Computed properties of Co3Cu4Ni (Pm)

This crystal was modelled from Co3Ni5 (P2/m) by replacing 80% of the Ni by Cu in an ordered pattern.

How was it computed?
We optimised the atoms and lattice with plane-wave PBEsol in our DFT code, keeping the symmetry. We then ran the hybrid HSE06 (our DFT code) on the result. For comparison we relaxed it with the machine-learned potential SevenNet-l3i5.

Computing times, on virtual CPUs of a shared AMD EPYC server
Method | k-points | One run
PBEsol (our DFT code) | 8×10×7 | 3.9 min on 2 CPUs
r2SCAN (VASP) | 8×10×7 | not given
HSE06 (our DFT code) | 7×8×6 | 15 min on 12 CPUs
SevenNet-l3i5 | n/a | under 1 s on 1 CPU
PBEsol+DMFT (w2dynamics) | 10×8×8 | not given
One run is the wall time to compute the 8-atom cell from scratch, at fixed geometry with those k-points, plus any analysis of its bands, orbitals and charges, which differs between methods. DMFT's k-points and times are for primitive cells, which can have fewer atoms, and one run covers its bands and all the iterations of its loop.

HSE06 tends to make a metal's bands too wide and its moments too large, so a GGA is often nearer to measurement. The density of states is a broadened average over interpolated bands, and can be 20% or more from the value at the Fermi level itself. Bulk Co3Cu4Ni was computed with parallel spins. At its relaxed geometry under PBEsol, the lower of two antiparallel starts ends about 25 meV per magnetic atom higher, and no other order was tried. A review of the runs doubts the formation energy from HSE06 (our DFT code), as the run may have ended in a false, metastable or unconverged electronic or spin state.

Where are the atoms?
The crystal is monoclinic (Pm). Its primitive cell in POSCAR format:
Co3Cu4Ni
1.0
4.9923 0 0.055
0 3.5021 0
-2.3867 0 4.9417
Co Cu Ni
3 4 1
Direct
0.9913 0 0.9947
0.1129 0.5 0.7475
0.8887 0.5 0.2497
0.4973 0 0.9987
0.2512 0 0.4998
0.7517 0 0.5012
0.3822 0.5 0.2511
0.6247 0.5 0.7575

What does the calculation predict?
Property | PBEsol | HSE06 | SevenNet-l3i5
Formation energy (eV/atom) | 0.125 | n/a | 0.074
Spin moment per atom (μB) | 0.65 | 0.83 | n/a
Volume per atom (Å³) | 10.86 | n/a | 11.29
Bulk modulus (GPa) | n/a | n/a | 198
Density of states within 0.4 eV of E_F (states/eV per atom) | 0.99 | 0.28 | n/a

It has no band gap in PBEsol, and the states at the Fermi level are mainly Co d. It has none in HSE06 either. The force field EAM disagrees on the bulk modulus, giving 141 GPa. Dynamical mean-field theory (PBEsol+DMFT in w2dynamics; U = 7.3 eV and J = 0.88 eV on Co d; U = 8.5 eV and J = 0.93 eV on Ni d) describes the paramagnet at 600 K. Such results depend on U and J. The paramagnet is a metal whose quasiparticles are damped, so its mass enhancement is rough. It has a mass enhancement of 3.0 and unscreened d moments of up to 1.2 μB.

What is known of its stability?
At 0 K, SevenNet-l3i5 finds no imaginary vibration in a supercell of 64 atoms. In PBEsol it is unstable against its elements.